Relaxed structures: SrPbSe2

In SrPbSe2, every Sr atom was replaced by Ca or Ba. Each began in the structure of SrPbSe2, and the atoms and the lattice relaxed within its symmetry.

SrPbSe2 (P4/mmm), relaxed in rSCAN (VASP):
{"group": "P4/mmm", "cell": {"a": 4.404, "c": 6.22}, "sites": [["Pb", "1d", 0.5, 0.5, 0.5], ["Se", "1b", 0, 0, 0.5], ["Se", "1c", 0.5, 0.5, 0], ["Sr", "1a", 0, 0, 0]]}

SrPbSe2 (P4/mmm), relaxed in WC (SIESTA):
{"group": "P4/mmm", "cell": {"a": 4.369, "c": 6.17}, "sites": [["Pb", "1d", 0.5, 0.5, 0.5], ["Se", "1b", 0, 0, 0.5], ["Se", "1c", 0.5, 0.5, 0], ["Sr", "1a", 0, 0, 0]]}

CaPbSe2 (P4/mmm), relaxed in LDA (GPAW):
{"group": "P4/mmm", "cell": {"a": 4.198, "c": 5.929}, "sites": [["Ca", "1a", 0, 0, 0], ["Pb", "1d", 0.5, 0.5, 0.5], ["Se", "1b", 0, 0, 0.5], ["Se", "1c", 0.5, 0.5, 0]]}

CaPbSe2 (P4/mmm), relaxed in rSCAN (VASP):
{"group": "P4/mmm", "cell": {"a": 4.297, "c": 6.071}, "sites": [["Ca", "1a", 0, 0, 0], ["Pb", "1d", 0.5, 0.5, 0.5], ["Se", "1b", 0, 0, 0.5], ["Se", "1c", 0.5, 0.5, 0]]}

CaPbSe2 (P4/mmm), relaxed in WC (SIESTA):
{"group": "P4/mmm", "cell": {"a": 4.266, "c": 6.024}, "sites": [["Ca", "1a", 0, 0, 0], ["Pb", "1d", 0.5, 0.5, 0.5], ["Se", "1b", 0, 0, 0.5], ["Se", "1c", 0.5, 0.5, 0]]}

BaPbSe2 (P4/mmm), unstable to distortion according to a learned potential, relaxed in rSCAN (VASP):
{"group": "P4/mmm", "cell": {"a": 4.546, "c": 6.406}, "sites": [["Ba", "1a", 0, 0, 0], ["Pb", "1d", 0.5, 0.5, 0.5], ["Se", "1b", 0, 0, 0.5], ["Se", "1c", 0.5, 0.5, 0]]}

BaPbSe2 (P4/mmm), unstable to distortion according to a learned potential, relaxed in WC (SIESTA):
{"group": "P4/mmm", "cell": {"a": 4.505, "c": 6.349}, "sites": [["Ba", "1a", 0, 0, 0], ["Pb", "1d", 0.5, 0.5, 0.5], ["Se", "1b", 0, 0, 0.5], ["Se", "1c", 0.5, 0.5, 0]]}

CaPbSe2 (P4/mmm), held on the lattice of SrPbSe2, relaxed in r2SCAN (our DFT code):
{"group": "P4/mmm", "cell": {"a": 4.404, "c": 6.218}, "sites": [["Ca", "1a", 0, 0, 0], ["Pb", "1d", 0.5, 0.5, 0.5], ["Se", "1b", 0, 0, 0.5], ["Se", "1c", 0.5, 0.5, 0]]}

CaPbSe2 (P4/mmm), held on the lattice of SrPbSe2, relaxed in PBEsol (our DFT code):
{"group": "P4/mmm", "cell": {"a": 4.35, "c": 6.141}, "sites": [["Ca", "1a", 0, 0, 0], ["Pb", "1d", 0.5, 0.5, 0.5], ["Se", "1b", 0, 0, 0.5], ["Se", "1c", 0.5, 0.5, 0]]}

CaPbSe2 (P4/mmm), held on the lattice of SrPbSe2, relaxed in LDA (GPAW):
{"group": "P4/mmm", "cell": {"a": 4.304, "c": 6.077}, "sites": [["Ca", "1a", 0, 0, 0], ["Pb", "1d", 0.5, 0.5, 0.5], ["Se", "1b", 0, 0, 0.5], ["Se", "1c", 0.5, 0.5, 0]]}

CaPbSe2 (P4/mmm), held on the lattice of SrPbSe2, relaxed in rSCAN (VASP):
{"group": "P4/mmm", "cell": {"a": 4.404, "c": 6.22}, "sites": [["Ca", "1a", 0, 0, 0], ["Pb", "1d", 0.5, 0.5, 0.5], ["Se", "1b", 0, 0, 0.5], ["Se", "1c", 0.5, 0.5, 0]]}

CaPbSe2 (P4/mmm), held on the lattice of SrPbSe2, relaxed in WC (SIESTA):
{"group": "P4/mmm", "cell": {"a": 4.369, "c": 6.17}, "sites": [["Ca", "1a", 0, 0, 0], ["Pb", "1d", 0.5, 0.5, 0.5], ["Se", "1b", 0, 0, 0.5], ["Se", "1c", 0.5, 0.5, 0]]}
